Relaxed structures: WH

Biaxial strain was applied to WH in the (0001) plane. Positive strain is tensile. The atoms and the rest of the lattice relaxed, so that the only stress is the imposed one.

WH (P63/mmc), relaxed in r2SCAN (our DFT code):
{"group": "P6_3/mmc", "cell": {"a": 2.928, "c": 4.729}, "sites": [["H", "2a", 0, 0, 0], ["W", "2c", "1/3", "2/3", 0.25]]}

WH (P63/mmc), relaxed in PBEsol (VASP):
{"group": "P6_3/mmc", "cell": {"a": 2.922, "c": 4.717}, "sites": [["H", "2a", 0, 0, 0], ["W", "2c", "1/3", "2/3", 0.25]]}

WH (P63/mmc), relaxed in LDA (our DFT code):
{"group": "P6_3/mmc", "cell": {"a": 2.904, "c": 4.691}, "sites": [["H", "2a", 0, 0, 0], ["W", "2c", "1/3", "2/3", 0.25]]}

WH (P63/mmc), relaxed in LAK (VASP):
{"group": "P6_3/mmc", "cell": {"a": 2.96, "c": 4.769}, "sites": [["H", "2a", 0, 0, 0], ["W", "2c", "1/3", "2/3", 0.25]]}

WH (P63/mmc), relaxed in HSE06 (our DFT code):
{"group": "P6_3/mmc", "cell": {"a": 2.921, "c": 4.714}, "sites": [["H", "2a", 0, 0, 0], ["W", "2c", "1/3", "2/3", 0.25]]}

WH (P63/mmc), relaxed in HISS+SOC (our DFT code):
{"group": "P6_3/mmc", "cell": {"a": 2.916, "c": 4.696}, "sites": [["H", "2a", 0, 0, 0], ["W", "2c", "1/3", "2/3", 0.25]]}

WH (P63/mmc), -1.5% biaxial strain in the (0001) plane, relaxed in r2SCAN (our DFT code):
{"group": "P6_3/mmc", "cell": {"a": 2.884, "c": 4.785}, "sites": [["H", "2a", 0, 0, 0], ["W", "2c", "1/3", "2/3", 0.25]]}

WH (P63/mmc), -1.5% biaxial strain in the (0001) plane, relaxed in PBEsol (VASP):
{"group": "P6_3/mmc", "cell": {"a": 2.878, "c": 4.773}, "sites": [["H", "2a", 0, 0, 0], ["W", "2c", "1/3", "2/3", 0.25]]}

WH (P63/mmc), -1.5% biaxial strain in the (0001) plane, relaxed in LDA (our DFT code):
{"group": "P6_3/mmc", "cell": {"a": 2.861, "c": 4.747}, "sites": [["H", "2a", 0, 0, 0], ["W", "2c", "1/3", "2/3", 0.25]]}

WH (P63/mmc), -1.5% biaxial strain in the (0001) plane, relaxed in LAK (VASP):
{"group": "P6_3/mmc", "cell": {"a": 2.916, "c": 4.828}, "sites": [["H", "2a", 0, 0, 0], ["W", "2c", "1/3", "2/3", 0.25]]}

WH (P63/mmc), -1.5% biaxial strain in the (0001) plane, relaxed in HSE06 (our DFT code):
{"group": "P6_3/mmc", "cell": {"a": 2.877, "c": 4.762}, "sites": [["H", "2a", 0, 0, 0], ["W", "2c", "1/3", "2/3", 0.25]]}

WH (P63/mmc), -1.5% biaxial strain in the (0001) plane, relaxed in HISS+SOC (our DFT code):
{"group": "P6_3/mmc", "cell": {"a": 2.872, "c": 4.744}, "sites": [["H", "2a", 0, 0, 0], ["W", "2c", "1/3", "2/3", 0.25]]}

WH (P63/mmc), -3% biaxial strain in the (0001) plane, relaxed in r2SCAN (our DFT code):
{"group": "P6_3/mmc", "cell": {"a": 2.84, "c": 4.84}, "sites": [["H", "2a", 0, 0, 0], ["W", "2c", "1/3", "2/3", 0.25]]}

WH (P63/mmc), -3% biaxial strain in the (0001) plane, relaxed in PBEsol (VASP):
{"group": "P6_3/mmc", "cell": {"a": 2.834, "c": 4.827}, "sites": [["H", "2a", 0, 0, 0], ["W", "2c", "1/3", "2/3", 0.25]]}

WH (P63/mmc), -3% biaxial strain in the (0001) plane, relaxed in LDA (our DFT code):
{"group": "P6_3/mmc", "cell": {"a": 2.817, "c": 4.801}, "sites": [["H", "2a", 0, 0, 0], ["W", "2c", "1/3", "2/3", 0.25]]}

WH (P63/mmc), -3% biaxial strain in the (0001) plane, relaxed in LAK (VASP):
{"group": "P6_3/mmc", "cell": {"a": 2.871, "c": 4.887}, "sites": [["H", "2a", 0, 0, 0], ["W", "2c", "1/3", "2/3", 0.25]]}

WH (P63/mmc), -3% biaxial strain in the (0001) plane, relaxed in HSE06 (our DFT code):
{"group": "P6_3/mmc", "cell": {"a": 2.833, "c": 4.814}, "sites": [["H", "2a", 0, 0, 0], ["W", "2c", "1/3", "2/3", 0.25]]}

WH (P63/mmc), -3% biaxial strain in the (0001) plane, relaxed in HISS+SOC (our DFT code):
{"group": "P6_3/mmc", "cell": {"a": 2.828, "c": 4.792}, "sites": [["H", "2a", 0, 0, 0], ["W", "2c", "1/3", "2/3", 0.25]]}

WH (P63/mmc), -4.5% biaxial strain in the (0001) plane, relaxed in r2SCAN (our DFT code):
{"group": "P6_3/mmc", "cell": {"a": 2.796, "c": 4.9}, "sites": [["H", "2a", 0, 0, 0], ["W", "2c", "1/3", "2/3", 0.25]]}

WH (P63/mmc), -4.5% biaxial strain in the (0001) plane, relaxed in PBEsol (VASP):
{"group": "P6_3/mmc", "cell": {"a": 2.791, "c": 4.887}, "sites": [["H", "2a", 0, 0, 0], ["W", "2c", "1/3", "2/3", 0.25]]}

WH (P63/mmc), -4.5% biaxial strain in the (0001) plane, relaxed in LDA (our DFT code):
{"group": "P6_3/mmc", "cell": {"a": 2.774, "c": 4.86}, "sites": [["H", "2a", 0, 0, 0], ["W", "2c", "1/3", "2/3", 0.25]]}

WH (P63/mmc), -4.5% biaxial strain in the (0001) plane, relaxed in LAK (VASP):
{"group": "P6_3/mmc", "cell": {"a": 2.827, "c": 4.959}, "sites": [["H", "2a", 0, 0, 0], ["W", "2c", "1/3", "2/3", 0.25]]}

WH (P63/mmc), -4.5% biaxial strain in the (0001) plane, relaxed in HSE06 (our DFT code):
{"group": "P6_3/mmc", "cell": {"a": 2.789, "c": 4.876}, "sites": [["H", "2a", 0, 0, 0], ["W", "2c", "1/3", "2/3", 0.25]]}

WH (P63/mmc), -4.5% biaxial strain in the (0001) plane, relaxed in HISS+SOC (our DFT code):
{"group": "P6_3/mmc", "cell": {"a": 2.785, "c": 4.85}, "sites": [["H", "2a", 0, 0, 0], ["W", "2c", "1/3", "2/3", 0.25]]}

WH (P63/mmc), -4.5% biaxial strain in the (0001) plane, other dimensions held, relaxed in r2SCAN (our DFT code):
{"group": "P6_3/mmc", "cell": {"a": 2.796, "c": 4.729}, "sites": [["H", "2a", 0, 0, 0], ["W", "2c", "1/3", "2/3", 0.25]]}

WH (P63/mmc), -4.5% biaxial strain in the (0001) plane, other dimensions held, relaxed in PBEsol (VASP):
{"group": "P6_3/mmc", "cell": {"a": 2.791, "c": 4.717}, "sites": [["H", "2a", 0, 0, 0], ["W", "2c", "1/3", "2/3", 0.25]]}

WH (P63/mmc), -4.5% biaxial strain in the (0001) plane, other dimensions held, relaxed in LDA (our DFT code):
{"group": "P6_3/mmc", "cell": {"a": 2.774, "c": 4.691}, "sites": [["H", "2a", 0, 0, 0], ["W", "2c", "1/3", "2/3", 0.25]]}

WH (P63/mmc), -4.5% biaxial strain in the (0001) plane, other dimensions held, relaxed in LAK (VASP):
{"group": "P6_3/mmc", "cell": {"a": 2.827, "c": 4.769}, "sites": [["H", "2a", 0, 0, 0], ["W", "2c", "1/3", "2/3", 0.25]]}

WH (P63/mmc), -4.5% biaxial strain in the (0001) plane, other dimensions held, relaxed in HSE06 (our DFT code):
{"group": "P6_3/mmc", "cell": {"a": 2.789, "c": 4.714}, "sites": [["H", "2a", 0, 0, 0], ["W", "2c", "1/3", "2/3", 0.25]]}

WH (P63/mmc), -4.5% biaxial strain in the (0001) plane, other dimensions held, relaxed in HISS+SOC (our DFT code):
{"group": "P6_3/mmc", "cell": {"a": 2.785, "c": 4.696}, "sites": [["H", "2a", 0, 0, 0], ["W", "2c", "1/3", "2/3", 0.25]]}
